Relaxed structures: Tl2O3

One point defect at a time was put into Tl2O3: O vacancy; Tl vacancy; Tl interstitial. The perfect cell has 30 atoms. Its lattice was held, and the atoms relaxed.

A neutral O vacancy in Tl2O3 (R-3c), 30-atom cell, relaxed in PBE (VASP):
{"group": "C2", "cell": {"a": 10.145, "b": 5.857, "c": 15.219, "beta": 90.0}, "sites": [["O", "2b", 0, 0.9622, 0.5], ["O", "4c", 0.0127, 0.0306, 0.1654], ["O", "4c", 0.0251, 0.3177, 0.667], ["O", "4c", 0.1403, 0.781, 0.001], ["O", "4c", 0.1467, 0.5228, 0.4996], ["O", "4c", 0.1599, 0.458, 0.1627], ["O", "4c", 0.1709, 0.8754, 0.6687], ["O", "4c", 0.1817, 0.8171, 0.3317], ["O", "4c", 0.1927, 0.5158, 0.8377], ["Tl", "4c", 0.0033, 0.6699, 0.6101], ["Tl", "4c", 0.0056, 0.676, 0.8826], ["Tl", "4c", 0.1598, 0.1584, 0.0515], ["Tl", "4c", 0.1611, 0.1704, 0.2766], ["Tl", "4c", 0.1676, 0.1697, 0.5558], ["Tl", "4c", 0.1746, 0.1693, 0.7758]]}

A neutral Tl vacancy in Tl2O3 (R-3c), 30-atom cell, spin-polarized, relaxed in PBE (VASP):
29
Lattice="-5.8574 0 0 2.9287 -5.0726 0 0 0 15.2186" pbc="T T T"
Tl -2.929 -1.691 0.441
O 0.844 -4.866 1.279
O -1.707 -3.37 1.279
O 0.864 -1.909 1.279
Tl 0 0 2.058
Tl 0 -3.382 2.929
O -1.218 -5.066 3.788
O 2.068 -3.595 3.788
O -0.85 -1.484 3.788
Tl -2.929 -1.691 4.579
Tl 0 0 5.451
O -2.074 -3.169 6.295
O -4.636 -1.692 6.295
O -2.076 -0.212 6.295
Tl 0 -3.382 7.124
Tl -2.929 -1.691 7.966
O -0.588 -4.829 8.856
O 1.548 -3.167 8.856
O -0.96 -2.149 8.856
Tl 0 -3.382 10.587
O 1.1 -5.038 11.569
O -1.984 -3.507 11.569
O 0.884 -1.601 11.569
Tl -2.929 -1.691 12.353
Tl 0 0 12.902
O -3.741 -3.238 14.02
O -1.183 -1.621 14.02
O -3.862 -0.214 14.02
Tl 0 -3.382 14.743

A neutral Tl interstitial in Tl2O3 (R-3c), 30-atom cell, relaxed in PBE (VASP):
{"group": "C2", "cell": {"a": 10.145, "b": 5.857, "c": 15.219, "beta": 90.0}, "sites": [["O", "2a", 0, 0.2674, 0], ["O", "2b", 0, 0.6, 0.5], ["O", "4c", 0.0209, 0.9534, 0.3496], ["O", "4c", 0.0813, 0.6995, 0.172], ["O", "4c", 0.094, 0.1904, 0.8061], ["O", "4c", 0.1344, 0.5365, 0.6584], ["O", "4c", 0.1535, 0.1828, 0.5072], ["O", "4c", 0.2135, 0.4508, 0.3282], ["O", "4c", 0.2386, 0.9499, 0.9512], ["O", "4c", 0.2428, 0.0877, 0.1761], ["Tl", "2a", 0, 0.8193, 0], ["Tl", "4c", 0.0236, 0.3159, 0.3916], ["Tl", "4c", 0.0936, 0.3364, 0.1398], ["Tl", "4c", 0.1069, 0.8215, 0.7645], ["Tl", "4c", 0.1575, 0.8216, 0.5489], ["Tl", "4c", 0.2044, 0.3149, 0.9231], ["Tl", "4c", 0.2095, 0.817, 0.2928]]}
